Relaxed structures from a DFT study of interstitial Au in BN (P63/mmc)

They can include metastable forms and reference structures, such as a clean host or a free molecule. Learned potentials proposed many of the starting structures, and made any amorphous part.

A periodic cell (AuB100N100, charge +1), relaxed in r2SCAN+rVV10:
201
Lattice="12.5026 0 0 6.2513 10.8276 0 0 0 13.0573" pbc="T T T"
B 5.002 1.448 1.634
N 5.002 2.891 1.619
B 3.753 3.613 1.635
B 6.251 3.613 1.625
N 6.252 5.057 1.64
N 8.753 5.054 1.626
N 11.253 5.051 1.638
N 13.754 5.054 1.644
B 10.003 5.777 1.624
B 12.504 5.777 1.636
N 10.003 7.22 1.624
N 12.504 7.22 1.634
B 11.254 7.943 1.626
N 11.253 9.387 1.631
N 3.752 0.725 1.663
N 6.252 0.724 1.665
B 2.51 1.447 1.731
B 7.494 1.448 1.731
N 2.502 2.888 1.671
N 7.503 2.888 1.66
B 8.747 3.615 1.678
B 11.253 3.614 1.726
B 13.76 3.615 1.69
N 3.753 5.056 1.651
B 5.002 5.777 1.695
B 7.502 5.776 1.659
B 15.005 5.775 1.67
N 7.504 7.219 1.73
N 15.003 7.218 1.746
B 8.755 7.94 1.704
B 13.752 7.939 1.716
N 8.753 9.386 1.749
B 10.005 10.109 1.675
B 12.502 10.109 1.681
N 10.001 2.888 1.765
N 12.505 2.888 1.771
N 5.003 7.22 1.822
N 13.754 9.385 1.76
N 1.26 0.721 1.878
N 8.743 0.721 1.88
B 9.97 1.464 1.902
B 12.536 1.463 1.903
B 6.26 7.925 1.889
B 16.247 7.925 1.897
B 7.516 10.099 1.92
B 14.99 10.099 1.927
N 11.253 0.715 1.992
N 6.272 9.364 2.083
N 16.236 9.364 2.088
B 17.505 10.051 2.144
B 3.752 0.719 4.923
B 6.249 0.72 4.927
N 2.501 1.441 4.934
N 5 1.442 4.913
N 7.5 1.442 4.937
B 2.501 2.885 4.923
B 5.001 2.885 4.913
B 7.5 2.886 4.919
B 10 2.888 4.933
B 12.502 2.888 4.934
N 3.751 3.607 4.914
N 6.25 3.607 4.91
N 8.751 3.607 4.914
N 11.251 3.607 4.919
N 13.752 3.607 4.92
B 3.75 5.05 4.929
B 6.251 5.051 4.923
B 8.751 5.051 4.905
B 11.252 5.052 4.902
B 13.752 5.051 4.915
N 5 5.772 4.942
N 7.501 5.773 4.921
N 10.001 5.772 4.893
N 12.502 5.772 4.901
N 15.002 5.771 4.93
B 7.502 7.215 4.947
B 10.002 7.216 4.901
B 12.502 7.216 4.908
N 8.751 7.937 4.929
N 11.252 7.937 4.896
N 13.752 7.937 4.937
B 8.753 9.38 4.945
B 11.252 9.381 4.912
N 10.002 10.103 4.919
N 12.501 10.104 4.926
B 1.253 0.719 4.963
B 8.748 0.72 4.967
B 11.252 0.721 4.985
N 10.002 1.441 4.955
N 12.502 1.441 4.954
B 5.001 7.214 4.981
B 15.001 7.214 4.954
N 6.251 7.936 4.989
N 16.252 7.936 4.992
B 6.254 9.378 4.993
B 13.749 9.38 4.957
B 16.249 9.379 4.998
N 7.502 10.103 4.979
N 15.001 10.104 4.986
N 17.503 10.103 4.995
N 1.252 0.724 8.067
N 3.752 0.724 8.127
N 6.252 0.725 8.132
N 8.751 0.725 8.074
N 11.253 0.725 8.057
B 2.504 1.447 8.095
B 5.002 1.447 8.14
B 7.5 1.447 8.107
B 9.999 1.449 8.059
B 12.507 1.449 8.055
N 2.501 2.89 8.115
N 7.502 2.89 8.123
N 10.002 2.892 8.064
N 12.504 2.891 8.06
B 3.752 3.612 8.144
B 8.751 3.613 8.105
B 11.253 3.614 8.072
B 13.755 3.613 8.098
N 8.753 5.055 8.131
N 11.253 5.056 8.11
N 13.753 5.056 8.122
B 5.002 5.776 8.15
B 7.503 5.776 8.147
B 10.002 5.777 8.129
B 12.503 5.778 8.123
B 15.003 5.777 8.136
N 5.002 7.221 8.133
N 7.503 7.22 8.138
N 10.003 7.22 8.142
N 12.503 7.221 8.137
N 15.004 7.221 8.131
B 6.253 7.94 8.12
B 8.754 7.942 8.133
B 11.253 7.942 8.139
B 13.752 7.942 8.128
B 16.254 7.94 8.118
N 6.252 9.386 8.098
N 8.753 9.386 8.116
N 11.254 9.386 8.139
N 13.753 9.386 8.117
N 16.254 9.386 8.098
B 7.506 10.108 8.085
B 10.004 10.108 8.125
B 12.502 10.109 8.128
B 15.001 10.108 8.089
B 17.505 10.107 8.068
N 5.002 2.89 8.155
B 6.252 3.612 8.15
N 3.751 5.056 8.15
N 6.252 5.055 8.159
B 11.252 0.776 10.909
N 9.982 1.464 10.969
N 12.52 1.463 10.965
B 1.263 0.728 11.125
B 8.738 0.728 11.131
B 6.284 9.364 11.15
B 16.22 9.364 11.146
N 17.503 10.113 11.059
B 9.993 2.902 11.163
B 12.509 2.902 11.156
N 11.251 3.608 11.231
N 7.51 10.106 11.172
N 14.993 10.106 11.171
N 2.5 1.442 11.293
N 7.501 1.442 11.302
B 2.502 2.888 11.335
B 7.499 2.887 11.347
N 8.749 3.608 11.322
N 13.753 3.609 11.306
B 5 7.213 11.324
N 6.252 7.939 11.286
N 16.251 7.939 11.278
B 8.759 9.38 11.321
B 13.744 9.38 11.318
B 3.752 0.719 11.371
B 6.249 0.718 11.376
N 5 1.44 11.42
B 5 2.884 11.425
N 3.749 3.607 11.416
N 6.25 3.607 11.427
B 3.749 5.051 11.413
B 6.251 5.051 11.427
B 8.751 5.051 11.393
B 11.251 5.05 11.357
B 13.752 5.052 11.38
N 5 5.776 11.412
N 7.5 5.773 11.425
N 10.002 5.77 11.412
N 12.501 5.771 11.399
N 15.002 5.774 11.405
B 7.506 7.213 11.374
B 10.003 7.214 11.427
B 12.5 7.215 11.415
B 14.997 7.213 11.36
N 8.751 7.939 11.392
N 11.251 7.937 11.432
N 13.752 7.939 11.378
B 11.252 9.379 11.416
N 10.001 10.103 11.387
N 12.502 10.103 11.386
Au 17.5 10.825 13.055

A periodic cell (AuB100N100, charge -1), relaxed in r2SCAN+rVV10 with forces of up to 0.12 eV/Å left:
201
Lattice="12.5026 0 0 6.2513 10.8276 0 0 0 13.0573" pbc="T T T"
N 2.506 2.875 1.512
N 5.013 2.876 1.519
B 3.759 3.602 1.53
B 6.261 3.599 1.538
B 13.762 3.599 1.529
N 3.76 5.044 1.491
N 6.264 5.041 1.516
N 13.759 5.042 1.511
B 5.009 5.763 1.53
B 15.014 5.763 1.524
N 5.011 7.212 1.512
N 15.013 7.212 1.51
B 16.264 7.93 1.531
N 1.259 0.711 1.591
N 3.76 0.712 1.587
N 6.261 0.712 1.595
N 8.762 0.712 1.611
N 11.262 0.712 1.61
B 2.509 1.436 1.566
B 5.01 1.436 1.57
B 7.511 1.434 1.599
B 10.012 1.433 1.615
B 12.512 1.434 1.59
N 7.513 2.876 1.573
N 10.011 2.877 1.61
N 12.51 2.876 1.567
B 8.761 3.598 1.597
B 11.262 3.598 1.589
N 8.762 5.042 1.59
N 11.261 5.042 1.587
B 7.51 5.763 1.565
B 10.012 5.764 1.608
B 12.513 5.763 1.562
N 7.512 7.208 1.583
N 10.012 7.208 1.624
N 12.513 7.208 1.583
B 6.259 7.929 1.566
B 8.76 7.929 1.62
B 11.264 7.93 1.619
B 13.765 7.928 1.564
N 6.26 9.374 1.593
N 8.761 9.374 1.624
N 11.262 9.374 1.628
N 13.764 9.375 1.583
N 16.263 9.376 1.568
B 7.509 10.095 1.607
B 10.011 10.097 1.621
B 12.514 10.096 1.61
B 15.014 10.096 1.594
B 17.512 10.096 1.594
N 3.725 3.587 4.281
N 5.016 5.824 4.285
N 14.937 5.824 4.297
B 2.487 2.906 4.53
B 4.963 2.906 4.531
B 6.226 5.093 4.53
B 13.728 5.092 4.539
B 4.987 7.237 4.533
B 14.966 7.237 4.54
N 6.221 3.638 4.616
N 13.731 3.637 4.617
B 3.726 5.078 4.554
N 16.228 7.961 4.619
N 2.474 1.465 4.728
N 4.976 1.466 4.733
N 7.479 5.801 4.733
N 12.474 5.801 4.743
N 6.228 7.968 4.732
N 13.724 7.968 4.74
B 1.227 0.75 4.834
B 3.725 0.749 4.787
B 6.222 0.75 4.844
B 7.462 2.921 4.794
B 12.49 2.92 4.79
B 8.723 5.081 4.84
B 11.231 5.08 4.846
B 7.475 7.243 4.789
B 12.478 7.243 4.798
B 6.225 9.405 4.838
B 13.728 9.405 4.843
B 16.227 9.395 4.792
B 8.724 0.747 4.894
B 11.228 0.747 4.885
N 7.473 1.473 4.864
N 9.976 1.47 4.907
N 12.479 1.472 4.853
B 9.976 2.915 4.893
N 8.722 3.636 4.862
N 11.23 3.635 4.86
N 9.977 5.8 4.895
B 9.976 7.244 4.907
N 8.725 7.965 4.9
N 11.227 7.965 4.904
B 8.726 9.41 4.902
B 11.227 9.41 4.909
N 7.475 10.132 4.895
N 9.976 10.132 4.897
N 12.477 10.132 4.898
N 14.978 10.129 4.861
N 17.476 10.128 4.856
Au 3.747 5.058 6.633
N 1.261 0.714 8.223
N 6.259 0.713 8.219
N 8.76 0.711 8.158
N 11.262 0.711 8.164
B 7.508 1.435 8.206
B 10.011 1.433 8.152
B 12.513 1.435 8.211
N 10.011 2.878 8.154
B 8.758 3.6 8.201
B 11.264 3.6 8.206
N 8.758 5.043 8.211
N 11.264 5.043 8.214
B 10.011 5.764 8.185
N 10.011 7.208 8.168
B 8.757 7.928 8.189
B 11.265 7.928 8.185
N 6.259 9.371 8.229
N 8.76 9.374 8.174
N 11.262 9.374 8.169
N 13.763 9.371 8.217
B 7.509 10.096 8.196
B 10.011 10.099 8.189
B 12.513 10.095 8.187
B 15.012 10.093 8.213
B 17.512 10.093 8.218
N 3.76 0.715 8.27
B 2.509 1.44 8.33
B 5.01 1.44 8.325
N 7.508 2.878 8.258
N 12.513 2.878 8.267
B 7.504 5.761 8.324
B 12.518 5.76 8.322
N 7.507 7.207 8.271
N 12.515 7.206 8.264
B 6.254 7.926 8.335
B 13.768 7.926 8.327
N 16.262 9.372 8.275
B 6.262 3.597 8.435
B 13.759 3.597 8.439
B 16.262 7.933 8.449
N 2.503 2.87 8.516
N 5.016 2.871 8.513
N 6.268 5.04 8.512
N 13.753 5.04 8.514
N 5.013 7.217 8.525
N 15.01 7.217 8.519
B 3.759 3.606 8.616
B 5.003 5.76 8.619
B 15.02 5.759 8.61
N 3.761 5.041 9.001
B 8.726 0.746 11.442
B 11.227 0.747 11.441
N 9.976 1.469 11.43
B 9.977 2.913 11.442
N 9.976 5.802 11.45
B 1.225 0.747 11.467
B 3.724 0.747 11.496
B 6.224 0.746 11.474
N 2.474 1.467 11.505
N 4.975 1.466 11.513
N 7.475 1.467 11.458
N 12.476 1.47 11.454
B 2.477 2.913 11.545
B 4.974 2.912 11.549
B 7.475 2.912 11.482
B 12.477 2.915 11.476
N 6.227 3.633 11.532
N 8.726 3.635 11.453
N 11.225 3.635 11.456
N 13.726 3.633 11.523
B 6.226 5.079 11.543
B 8.726 5.079 11.468
B 11.226 5.079 11.469
B 13.728 5.079 11.537
N 7.478 5.802 11.505
N 12.474 5.801 11.501
B 4.976 7.241 11.546
B 7.476 7.244 11.491
B 9.977 7.245 11.453
B 12.477 7.244 11.49
B 14.977 7.241 11.539
N 6.227 7.966 11.509
N 8.726 7.966 11.457
N 11.227 7.966 11.454
N 13.727 7.966 11.504
N 16.228 7.965 11.53
B 6.226 9.408 11.47
B 8.726 9.41 11.456
B 11.226 9.41 11.455
B 13.728 9.408 11.471
B 16.228 9.407 11.481
N 7.475 10.131 11.458
N 9.976 10.13 11.459
N 12.478 10.13 11.459
N 14.978 10.13 11.461
N 17.478 10.131 11.459
N 3.726 3.628 11.593
B 3.726 5.077 11.561
N 4.981 5.801 11.591
N 14.974 5.801 11.582

A periodic cell (AuB100N100, net moment 1 μB), relaxed in r2SCAN+rVV10:
201
Lattice="12.5026 0 0 6.2513 10.8276 0 0 0 13.0573" pbc="T T T"
B 5.002 1.442 1.63
N 5.003 2.887 1.618
B 3.752 3.609 1.637
B 6.253 3.609 1.63
N 8.753 5.052 1.631
N 11.254 5.051 1.633
N 13.755 5.052 1.634
B 10.003 5.774 1.624
B 12.505 5.774 1.629
N 10.002 7.219 1.627
N 12.506 7.219 1.63
B 11.254 7.94 1.622
N 11.253 9.384 1.628
N 3.749 0.721 1.661
N 6.255 0.721 1.657
B 2.497 1.44 1.727
B 7.507 1.44 1.721
N 2.501 2.885 1.668
N 7.505 2.885 1.657
B 8.754 3.608 1.677
B 11.253 3.609 1.73
B 13.754 3.608 1.686
N 3.753 5.055 1.667
N 6.252 5.055 1.662
B 5.003 5.78 1.727
B 7.503 5.775 1.679
B 15.005 5.775 1.684
B 8.753 7.94 1.724
B 13.754 7.94 1.727
B 10.002 10.105 1.675
B 12.504 10.105 1.678
N 10.002 2.888 1.774
N 12.504 2.888 1.779
N 7.504 7.217 1.772
N 15.004 7.217 1.776
N 8.754 9.384 1.77
N 13.753 9.384 1.771
N 1.25 0.721 1.89
N 8.754 0.721 1.883
N 5.003 7.219 1.889
B 10.002 1.455 1.955
B 12.504 1.454 1.96
B 6.262 7.933 1.957
B 16.246 7.933 1.958
B 7.513 10.101 1.956
B 14.994 10.1 1.955
B 17.505 10.105 2.091
N 11.253 0.757 2.171
N 6.284 9.365 2.17
N 16.224 9.366 2.169
B 3.751 0.722 4.928
B 6.25 0.722 4.927
N 2.501 1.444 4.949
N 5 1.444 4.911
N 7.499 1.444 4.948
B 2.501 2.887 4.931
B 5 2.887 4.91
B 7.501 2.888 4.93
N 3.75 3.609 4.914
N 6.25 3.609 4.912
N 8.751 3.61 4.933
N 11.252 3.609 4.941
N 13.753 3.609 4.931
B 3.75 5.053 4.931
B 6.25 5.052 4.927
B 8.751 5.053 4.916
B 11.252 5.052 4.91
B 13.753 5.053 4.918
N 7.501 5.774 4.931
N 10.002 5.775 4.902
N 12.502 5.774 4.902
N 15.003 5.775 4.929
B 10.001 7.219 4.907
B 12.503 7.218 4.907
N 8.751 7.94 4.94
N 11.252 7.94 4.899
N 13.752 7.94 4.938
B 11.252 9.384 4.915
N 10.002 10.105 4.93
N 12.502 10.105 4.928
B 1.251 0.722 4.989
B 8.75 0.723 4.988
B 11.251 0.722 5.012
N 10 1.445 5.003
N 12.504 1.444 5.003
B 10.001 2.888 4.959
B 12.503 2.887 4.959
N 5 5.774 4.95
B 5 7.217 4.987
B 7.501 7.218 4.957
B 15.003 7.218 4.956
N 6.251 7.938 5.004
N 16.253 7.938 5.002
B 6.251 9.383 5.01
B 8.751 9.384 4.956
B 13.752 9.384 4.957
B 16.252 9.384 5.009
N 7.503 10.106 5.003
N 15 10.107 5.002
N 17.503 10.105 5.033
N 11.253 0.725 8.03
N 6.255 9.383 8.029
N 16.253 9.384 8.029
B 17.505 10.106 8.027
N 1.252 0.722 8.071
N 3.753 0.722 8.128
N 6.252 0.723 8.13
N 8.752 0.723 8.07
B 2.502 1.444 8.107
B 5.002 1.445 8.141
B 7.502 1.445 8.111
B 10.003 1.446 8.059
B 12.504 1.445 8.061
N 2.502 2.888 8.129
N 5.002 2.889 8.15
N 7.503 2.889 8.132
N 10.003 2.889 8.09
N 12.504 2.889 8.093
B 3.752 3.61 8.14
B 6.252 3.611 8.141
B 8.754 3.61 8.119
B 11.254 3.61 8.102
B 13.754 3.61 8.121
N 3.752 5.054 8.127
N 6.253 5.054 8.128
N 8.753 5.054 8.131
N 11.254 5.054 8.132
N 13.755 5.053 8.13
B 5.002 5.775 8.108
B 7.503 5.775 8.121
B 10.004 5.774 8.132
B 12.504 5.775 8.132
B 15.004 5.775 8.119
N 5.003 7.218 8.069
N 7.505 7.218 8.091
N 10.004 7.218 8.13
N 12.504 7.218 8.129
N 15.004 7.218 8.09
B 6.254 7.94 8.061
B 8.754 7.94 8.102
B 11.254 7.94 8.13
B 13.754 7.94 8.102
B 16.254 7.94 8.058
N 8.755 9.383 8.088
N 11.254 9.383 8.13
N 13.753 9.383 8.09
B 7.505 10.105 8.06
B 10.004 10.106 8.117
B 12.504 10.106 8.12
B 15.003 10.106 8.06
N 17.503 10.106 10.731
B 11.252 0.741 10.987
B 6.267 9.375 10.987
B 16.237 9.375 10.985
N 9.996 1.453 11.098
N 12.508 1.453 11.096
N 6.255 7.931 11.097
N 16.249 7.931 11.093
N 7.512 10.107 11.097
N 14.992 10.108 11.098
B 1.256 0.726 11.161
B 8.746 0.726 11.165
B 5.001 7.212 11.16
N 2.498 1.443 11.322
N 7.503 1.444 11.33
B 10.001 2.889 11.273
B 12.503 2.889 11.267
N 11.252 3.608 11.325
N 5 5.777 11.321
B 7.501 7.218 11.274
B 15.002 7.218 11.265
N 8.75 7.942 11.33
N 13.754 7.942 11.323
B 8.753 9.385 11.272
B 13.751 9.385 11.271
B 3.749 0.722 11.375
B 6.252 0.722 11.382
N 5 1.443 11.425
B 2.499 2.888 11.372
B 5 2.888 11.426
B 7.502 2.888 11.383
N 3.749 3.61 11.418
N 6.251 3.61 11.427
N 8.752 3.609 11.375
N 13.751 3.609 11.367
B 3.75 5.054 11.371
B 6.251 5.054 11.377
B 8.751 5.054 11.403
B 11.252 5.053 11.401
B 13.752 5.054 11.393
N 7.5 5.777 11.377
N 10.002 5.775 11.421
N 12.503 5.775 11.415
N 15.003 5.777 11.364
B 10.001 7.22 11.403
B 12.504 7.22 11.398
N 11.252 7.941 11.419
B 11.252 9.384 11.403
N 10.001 10.106 11.372
N 12.504 10.106 11.374
Au 17.504 10.104 12.99

A periodic cell (AuB48N48, charge +1), relaxed in r2SCAN+rVV10 with forces of up to 0.23 eV/Å left:
97
Lattice="3.7508 -6.4965 6.5286 -7.5016 0 6.5286 -5.001 -8.662 0" pbc="T T T"
N -3.722 -7.94 1.519
B -4.974 -7.218 1.541
B -2.469 -7.223 1.504
N -4.977 -5.773 1.534
N -2.473 -5.776 1.505
B -3.727 -5.052 1.511
B -1.219 -5.051 1.512
N -1.222 -3.608 1.526
B -3.723 -9.384 1.557
N -6.222 -7.94 1.605
N -3.724 -3.608 1.562
B -2.472 -2.887 1.566
B 0.029 -2.886 1.567
N -2.472 -1.444 1.64
N 0.028 -1.444 1.561
B -1.221 -0.721 1.597
B -2.509 -5.731 4.304
N -2.505 -7.19 4.463
N -3.77 -5.009 4.456
N -1.244 -5.012 4.459
B -3.771 -7.918 4.616
B -1.242 -7.921 4.633
B -5.025 -5.741 4.634
B 0.013 -5.743 4.646
B -1.251 -3.558 4.63
N -5.008 -7.183 4.668
N -0.003 -7.184 4.692
B -3.764 -3.56 4.654
N -2.507 -2.854 4.693
B -3.757 -12.236 4.83
N -5.008 -11.514 4.766
B -7.506 -10.072 4.83
B -5.01 -10.069 4.79
B -2.507 -10.072 4.812
N -6.257 -9.349 4.824
N -3.757 -9.347 4.753
N -1.255 -9.348 4.79
B -6.258 -7.906 4.81
N -6.255 -5.02 4.81
N 1.242 -5.019 4.823
N -5.003 -2.857 4.838
N -2.51 -11.512 4.894
N -8.753 -9.354 4.927
N -7.503 -7.186 4.901
B -7.507 -5.743 4.896
B -6.258 -3.576 4.866
B -5.003 -1.412 4.932
B -8.753 -7.909 4.954
Au -2.459 -5.849 6.507
B -2.475 -11.55 8.143
N -9.974 -10.107 8.141
B -8.723 -9.387 8.14
N -8.719 -7.944 8.072
B -7.47 -7.219 8.116
N -7.471 -5.774 8.097
B -3.714 -13.716 8.244
N -3.724 -12.274 8.217
N -7.473 -10.107 8.223
N -4.972 -10.108 8.249
N -2.473 -10.106 8.203
B -6.221 -9.386 8.223
B -1.219 -9.391 8.218
N -6.222 -7.942 8.204
B -6.228 -5.052 8.209
N -6.222 -3.61 8.172
B -4.977 -2.882 8.235
B -4.968 -11.548 8.29
B -3.723 -9.392 8.284
B -4.982 -7.226 8.345
B 0.041 -7.226 8.33
N -6.22 -12.264 8.423
B -7.473 -11.54 8.361
N -3.73 -7.951 8.418
N -1.212 -7.953 8.392
N -4.985 -5.777 8.384
N 0.042 -5.779 8.403
N -3.728 -3.599 8.402
B -2.47 -7.264 8.513
B -3.76 -5.032 8.508
B -1.184 -5.035 8.52
N -2.473 -5.777 8.629
B -7.505 -10.072 11.418
N -6.256 -9.348 11.434
B -6.256 -7.908 11.383
B -7.507 -14.404 11.532
N -8.761 -13.681 11.504
N -6.255 -13.683 11.516
B -8.76 -12.235 11.479
B -6.257 -12.237 11.502
N -7.509 -11.513 11.485
N -5.005 -11.517 11.481
B -5.006 -10.074 11.469
N -3.754 -9.353 11.472
B -3.756 -7.909 11.495
N -5.009 -7.187 11.464
N -2.503 -7.187 11.512
B -5.009 -5.744 11.453

A periodic cell (AuB48N48, charge -1), relaxed in r2SCAN+rVV10 with forces of up to 0.16 eV/Å left:
97
Lattice="3.7508 -6.4965 6.5286 -7.5016 0 6.5286 -5.001 -8.662 0" pbc="T T T"
B -2.477 -2.894 1.318
B -1.228 -0.738 1.254
B -4.994 -7.228 1.474
N -4.987 -5.781 1.517
B -3.738 -5.051 1.547
N -1.237 -3.617 1.521
N 0.008 -1.449 1.522
N -3.749 -7.948 1.643
B 0.01 -2.892 1.589
B -3.746 -9.393 1.672
B -2.494 -7.224 1.713
N -2.493 -5.777 1.653
B -1.24 -5.056 1.652
Au -8.127 -8.992 3.308
N 0.012 -7.201 4.73
N 1.262 -5.031 4.747
B -3.746 -12.248 4.829
N -2.489 -11.531 4.841
N -1.238 -9.369 4.812
B -1.239 -7.922 4.787
N -2.493 -7.199 4.833
B -2.495 -5.752 4.848
B 0.006 -5.753 4.759
N -1.249 -5.026 4.787
N -4.997 -11.527 4.93
B -2.493 -10.086 4.869
B -1.256 -3.581 4.933
N -3.742 -9.364 4.976
B -3.739 -7.92 4.974
B -4.991 -5.758 5.038
N -3.745 -5.033 4.951
B -6.238 -3.593 5.035
B -4.999 -10.085 5.091
N -4.985 -7.201 5.112
B -7.489 -5.774 5.145
N -6.242 -5.039 5.06
B -3.742 -3.59 5.079
N -2.497 -2.873 5.113
N -6.236 -0.712 5.104
N -9.999 -7.205 5.155
N -4.995 -2.87 5.161
B -7.53 -10.068 5.263
B -8.744 -7.968 5.285
B -6.226 -7.921 5.32
N -6.218 -9.369 5.366
N -7.477 -7.192 5.393
B -4.991 -1.429 5.35
N -8.784 -9.397 5.759
N -0.002 -5.738 7.526
N 1.293 -7.978 7.557
B -3.74 -13.708 7.739
N -2.477 -14.44 7.756
N -1.254 -7.953 7.779
B 0.021 -7.216 7.75
B -1.238 -9.383 7.929
B -1.231 -5.049 7.854
N -3.736 -12.275 7.96
B -2.485 -11.555 8.03
N 0.017 -10.107 7.951
B -2.483 -7.228 7.967
N -2.48 -5.778 7.994
N -6.237 -12.279 8.079
B -4.985 -11.558 8.091
N -2.485 -10.111 8.061
B -3.734 -9.392 8.145
N -3.732 -7.946 8.138
B -7.483 -11.557 8.228
N -4.981 -10.119 8.229
B -4.984 -7.227 8.227
N -4.983 -5.781 8.224
B -6.239 -5.061 8.249
B -3.727 -5.062 8.16
N -6.243 -3.616 8.238
N -3.737 -3.618 8.241
N -10.003 -10.115 8.333
N -7.485 -10.119 8.333
B -8.742 -9.39 8.286
B -6.236 -9.396 8.292
N -8.746 -7.94 8.336
N -6.235 -7.949 8.303
B -7.493 -7.226 8.305
N -7.492 -5.778 8.268
B -4.991 -2.893 8.282
B -7.488 -10.096 11.344
N -6.235 -9.376 11.318
B -6.235 -7.927 11.293
N -4.98 -7.203 11.302
B -4.986 -5.757 11.315
N -8.734 -13.702 11.39
B -8.738 -12.259 11.383
N -7.486 -11.541 11.406
B -4.986 -10.1 11.415
B -3.73 -7.922 11.447
B -6.237 -12.272 11.53
N -4.985 -11.543 11.523
N -3.737 -9.369 11.465
B -7.486 -14.426 11.561

A periodic cell (AuB48N48, charge +1), relaxed in r2SCAN+rVV10:
97
Lattice="3.7508 -6.4965 6.5286 -7.5016 0 6.5286 -5.001 -8.662 0" pbc="T T T"
B -2.5 -7.227 1.733
N -5.005 -5.789 1.734
N -2.504 -5.787 1.702
B -3.752 -5.066 1.705
B -1.255 -5.07 1.723
N -3.752 -3.621 1.707
B -3.724 -9.377 1.899
N -3.753 -7.944 1.876
B -5.006 -7.216 1.913
N -1.261 -3.628 1.866
B -2.518 -2.906 1.891
B -0.006 -2.934 1.89
N -0.013 -1.451 1.997
N -6.268 -7.923 2.073
N -2.537 -1.461 2.052
B -1.306 -0.705 2.135
B -6.244 -3.633 4.673
B -4.99 -1.454 4.715
N -0.005 -7.229 4.767
B -0.009 -5.783 4.826
N -6.257 -5.063 4.837
N 1.246 -5.061 4.781
N -5.004 -2.897 4.767
B -3.756 -12.276 4.889
N -2.504 -11.559 4.889
B -2.505 -10.114 4.931
N -8.762 -9.392 4.915
N -1.253 -9.392 4.876
B -1.261 -7.95 4.868
B -8.76 -7.948 4.907
N -2.505 -7.228 4.938
B -7.508 -5.784 4.866
B -5.008 -5.783 4.931
B -2.507 -5.784 4.94
N -3.757 -5.062 4.933
N -1.252 -5.065 4.928
B -3.758 -3.62 4.907
N -5.007 -11.559 4.964
B -7.513 -10.116 4.988
B -5.008 -10.114 5.008
N -6.261 -9.392 5.016
N -3.756 -9.393 4.975
B -6.262 -7.944 5.005
B -3.757 -7.947 4.976
N -7.513 -7.223 4.969
N -5.008 -7.225 4.994
B -1.259 -3.621 4.972
N -2.509 -2.898 4.985
Au 3.116 -7.591 6.527
N -3.751 -7.953 8.04
B -5.003 -7.23 8.047
N -6.255 -12.283 8.124
B -7.505 -11.56 8.115
B -5.004 -11.561 8.126
N -7.506 -10.116 8.117
N -5.003 -10.119 8.063
N -2.498 -10.122 8.088
B -6.254 -9.398 8.079
B -3.749 -9.4 8.051
N -6.255 -7.951 8.079
N -1.249 -7.952 8.143
B -7.506 -7.23 8.124
B -2.498 -7.228 8.069
N -5.005 -5.785 8.091
N -2.501 -5.785 8.073
B -3.752 -5.062 8.084
N -3.759 -3.617 8.126
N -3.755 -12.282 8.22
B -2.503 -11.561 8.191
B -8.75 -9.393 8.185
B -1.251 -9.396 8.151
N -8.758 -7.951 8.178
N -7.506 -5.786 8.165
B -6.255 -5.067 8.165
B -1.252 -5.063 8.151
B -5.002 -2.899 8.225
N -10.006 -10.115 8.284
B -0.02 -7.228 8.344
N -0.005 -5.786 8.292
N -6.258 -3.62 8.271
B -3.766 -13.712 8.384
B -3.704 -7.977 10.921
N -3.742 -9.421 10.983
N -2.473 -7.222 11.006
B -5.005 -10.128 11.143
N -4.997 -7.23 11.056
B -7.493 -14.439 11.166
N -8.751 -13.717 11.19
N -6.258 -9.4 11.178
B -6.288 -7.967 11.153
B -5.006 -5.747 11.164
B -8.756 -12.275 11.333
N -5.006 -11.555 11.323
B -7.511 -10.117 11.323
N -6.259 -13.724 11.351
B -6.258 -12.278 11.353
N -7.507 -11.556 11.356
